Relaxed structures: MnO

In MnO, every Mn atom was replaced by Mg, Fe or Co. Each began in the structure of MnO, and the atoms and the lattice relaxed within its symmetry.

FeO (R-3m), spin-polarized, unstable to distortion according to a learned potential, relaxed in PBEsol (Quantum ESPRESSO):
{"group": "R-3m", "cell": {"a": 2.799, "c": 8.172}, "sites": [["Fe", "3a", 0, 0, 0], ["O", "3b", 0, 0, 0.5]]}

CoO (R-3m), spin-polarized, relaxed in PBEsol (Quantum ESPRESSO):
{"group": "R-3m", "cell": {"a": 2.75, "c": 8.017}, "sites": [["Co", "3a", 0, 0, 0], ["O", "3b", 0, 0, 0.5]]}

MgO (R-3m), held on the lattice of MnO, relaxed in PBEsol (Quantum ESPRESSO):
{"group": "R-3m", "cell": {"a": 3.147, "c": 7.284}, "sites": [["Mg", "3a", 0, 0, 0], ["O", "3b", 0, 0, 0.5]]}
